Magnetic moments of BaP2V2O8 (P-3)

The starting structure is that of BaCo2P2O8 (P-3), with Co replaced by V.

Method
VASP relaxed the atoms and the lattice in PBE+U, with PBE PAW potentials (O, P, V_pv, Ba_sv_GW), a 520 eV cutoff, Gaussian smearing of 0.05 eV, U = 3.25 eV on V d and 5×5×3 k-points along the computed cell's own vectors. r2SCAN was run once at that geometry, with no U, from the same starting spins. The spins are collinear and spin–orbit coupling is left out, so no moment has an orbital part. An atom's moment is the part within a sphere round it, so the atoms' moments needn't add up to the cell's. In a test, such moments on V to Ni lay typically 0.2 to 0.4 μB from measured ordered moments. In a test, a search of spin orders like the one below ended with antiparallel spins for three in four known antiferromagnets, and with parallel ones for seven in eight ferromagnets.

Computing times, on virtual CPUs of a shared server
Method | k-points | Work | Runs | Total CPU time
PBE+U (VASP) | 5×5×3 | 1 cell of 13 atoms, relaxed | 8 | 64 min
r2SCAN (VASP) | 5×5×3 | 1 cell of 13 atoms, fixed geometry | 1 | 15 min
A total includes any relaxation, mostly from another method's geometry, and further runs for band edges, spin states, other properties or references, whose cells and meshes can differ.

A machine-learned potential finds that the relaxed structure, once disturbed, distorts and gains about 55 meV per atom or more. The PBE+U formation energy is against the pure elements, each relaxed by the same method but with no U on V. It includes the fitted corrections of Wang et al. (2021) that the Materials Project uses: −0.687 eV for each O and −1.700 eV for each V. In a test on known compounds, such values lay typically 0.05 eV per atom from measured enthalpies, and over 0.18 in one case of ten. It doesn't show whether the crystal is stable against other compounds.

Structure
The crystal is trigonal (P-3). Its 13-atom cell in fractional coordinates:
a, b, c = 5.311, 5.311, 8.697 Å; α, β, γ = 90°, 90°, 120°
O 0.5733 0.9686 0.1944
O 0.0314 0.6047 0.1944
O 0.3953 0.4267 0.1944
O 0.4267 0.0314 0.8056
O 0.9686 0.3953 0.8056
O 0.6047 0.5733 0.8056
O 0.3333 0.6667 0.4326
O 0.6667 0.3333 0.5674
P 0.3333 0.6667 0.2545
P 0.6667 0.3333 0.7455
V 0.3333 0.6667 0.6666
V 0.6667 0.3333 0.3334
Ba 0 0 0

Spin moments in μB, in the same order of atoms:
PBE+U: 0.00 0.00 0.00 0.00 0.00 0.00 −0.02 0.02 0.00 0.00 2.70 −2.70 0.00
r2SCAN: −0.01 −0.01 −0.01 0.01 0.01 0.01 −0.02 0.02 0.00 0.00 2.63 −2.63 0.00

Results
Property | Method and value
Net spin moment of the 13-atom cell | PBE+U gives 0.00 μB, r2SCAN gives 0.00 μB
Formation energy | PBE+U gives −2.734 eV/atom
Volume | PBE+U gives 16.34 Å³ per atom

In PBE+U the state given has antiparallel spins that cancel, and a gap at the computed k-points. Its spins started with sizes of 3 μB on V. The crystal was first relaxed from a start with parallel spins, and two other patterns of signs were then tried at that geometry. The lower lay 5 meV per atom of V below the first state, so it was relaxed in its turn and is the one given. The first had parallel spins, with a net moment of 6.00 μB for this cell. So small a difference leaves the true order open. The relaxation kept the symmetry of the atoms and their starting spins. Any distortions of under 0.02 Å were then averaged out.